Relaxed structures: Cu3Al5

In Cu3Al5, every Cu atom was replaced by Ti, Ru or Ag. Each began in the structure of Cu3Al5, and the atoms and the lattice relaxed within its symmetry.

Cu3Al5 (Pmm2), relaxed in PBEsol (our DFT code):
{"group": "Pmm2", "cell": {"a": 3.764, "b": 5.565, "c": 5.328}, "sites": [["Al", "1a", 0, 0, 0.5335], ["Al", "1b", 0, 0.5, 0.499], ["Al", "1b", 0, 0.5, 0.986], ["Al", "2h", 0.5, 0.2421, 0.2388], ["Cu", "1a", 0, 0, 0.0136], ["Cu", "2h", 0.5, 0.253, 0.7451]]}

Cu3Al5 (Pmm2), relaxed in LDA (VASP):
{"group": "Pmm2", "cell": {"a": 3.732, "b": 5.528, "c": 5.279}, "sites": [["Al", "1a", 0, 0, 0.5352], ["Al", "1b", 0, 0.5, 0.4989], ["Al", "1b", 0, 0.5, 0.9854], ["Al", "2h", 0.5, 0.2415, 0.2383], ["Cu", "1a", 0, 0, 0.0138], ["Cu", "2h", 0.5, 0.253, 0.745]]}

Cu3Al5 (Pmm2), relaxed in r2SCAN (our DFT code):
{"group": "Pmm2", "cell": {"a": 3.766, "b": 5.563, "c": 5.331}, "sites": [["Al", "1a", 0, 0, 0.5308], ["Al", "1b", 0, 0.5, 0.4989], ["Al", "1b", 0, 0.5, 0.9869], ["Al", "2h", 0.5, 0.2429, 0.2399], ["Cu", "1a", 0, 0, 0.0135], ["Cu", "2h", 0.5, 0.2534, 0.7451]]}

Ti3Al5 (Pmm2), relaxed in PBEsol (our DFT code):
{"group": "Pmm2", "cell": {"a": 3.819, "b": 5.934, "c": 5.671}, "sites": [["Al", "1a", 0, 0, 0.5023], ["Al", "1b", 0, 0.5, 0.5056], ["Al", "1b", 0, 0.5, 0.9961], ["Al", "2h", 0.5, 0.2419, 0.2499], ["Ti", "1a", 0, 0, 0.9865], ["Ti", "2h", 0.5, 0.2541, 0.7549]]}

Ti3Al5 (Pmm2), relaxed in LDA (VASP):
{"group": "Pmm2", "cell": {"a": 3.782, "b": 5.883, "c": 5.631}, "sites": [["Al", "1a", 0, 0, 0.5023], ["Al", "1b", 0, 0.5, 0.506], ["Al", "1b", 0, 0.5, 0.9962], ["Al", "2h", 0.5, 0.2415, 0.2497], ["Ti", "1a", 0, 0, 0.9851], ["Ti", "2h", 0.5, 0.254, 0.7555]]}

Ti3Al5 (Pmm2), relaxed in r2SCAN (our DFT code):
{"group": "Pmm2", "cell": {"a": 3.844, "b": 5.948, "c": 5.685}, "sites": [["Al", "1a", 0, 0, 0.5008], ["Al", "1b", 0, 0.5, 0.5048], ["Al", "1b", 0, 0.5, 0.9962], ["Al", "2h", 0.5, 0.2428, 0.2505], ["Ti", "1a", 0, 0, 0.9885], ["Ti", "2h", 0.5, 0.254, 0.7543]]}

Ru3Al5 (Pmm2), relaxed in LDA (VASP):
{"group": "Pmm2", "cell": {"a": 2.942, "b": 7.137, "c": 5.286}, "sites": [["Al", "1a", 0, 0, 0.5465], ["Al", "1b", 0, 0.5, 0.4923], ["Al", "1b", 0, 0.5, 0.9849], ["Al", "2h", 0.5, 0.2291, 0.2416], ["Ru", "1a", 0, 0, 0.0164], ["Ru", "2h", 0.5, 0.2711, 0.7384]]}

Ag3Al5 (Pmm2), relaxed in LDA (VASP):
{"group": "Pmm2", "cell": {"a": 3.93, "b": 5.848, "c": 5.508}, "sites": [["Ag", "1a", 0, 0, 0.0174], ["Ag", "2h", 0.5, 0.2543, 0.7415], ["Al", "1a", 0, 0, 0.5113], ["Al", "1b", 0, 0.5, 0.001], ["Al", "1b", 0, 0.5, 0.4954], ["Al", "2h", 0.5, 0.2516, 0.2459]]}

Ag3Al5 (Pmm2), relaxed in r2SCAN (our DFT code):
{"group": "Pmm2", "cell": {"a": 3.967, "b": 5.909, "c": 5.603}, "sites": [["Ag", "1a", 0, 0, 0.0155], ["Ag", "2h", 0.5, 0.2548, 0.742], ["Al", "1a", 0, 0, 0.5048], ["Al", "1b", 0, 0.5, 0.0041], ["Al", "1b", 0, 0.5, 0.4948], ["Al", "2h", 0.5, 0.253, 0.2484]]}

Ti3Al5 (Pmm2), held on the lattice of Cu3Al5, relaxed in PBEsol (our DFT code):
{"group": "Pmm2", "cell": {"a": 3.764, "b": 5.566, "c": 5.327}, "sites": [["Al", "1a", 0, 0, 0.4991], ["Al", "1b", 0, 0.5, 0.5045], ["Al", "1b", 0, 0.5, 0.9993], ["Al", "2h", 0.5, 0.2459, 0.2499], ["Ti", "1a", 0, 0, 0.9898], ["Ti", "2h", 0.5, 0.2543, 0.7537]]}

Ti3Al5 (Pmm2), held on the lattice of Cu3Al5, relaxed in LDA (VASP):
{"group": "Pmm2", "cell": {"a": 3.733, "b": 5.529, "c": 5.278}, "sites": [["Al", "1a", 0, 0, 0.4987], ["Al", "1b", 0, 0.5, 0.5049], ["Al", "1b", 0, 0.5, 0.9997], ["Al", "2h", 0.5, 0.2458, 0.2499], ["Ti", "1a", 0, 0, 0.9886], ["Ti", "2h", 0.5, 0.2545, 0.7541]]}

Ti3Al5 (Pmm2), held on the lattice of Cu3Al5, relaxed in r2SCAN (our DFT code):
{"group": "Pmm2", "cell": {"a": 3.766, "b": 5.562, "c": 5.332}, "sites": [["Al", "1a", 0, 0, 0.498], ["Al", "1b", 0, 0.5, 0.5036], ["Al", "1b", 0, 0.5, 0.9998], ["Al", "2h", 0.5, 0.2467, 0.2504], ["Ti", "1a", 0, 0, 0.9907], ["Ti", "2h", 0.5, 0.2543, 0.7535]]}
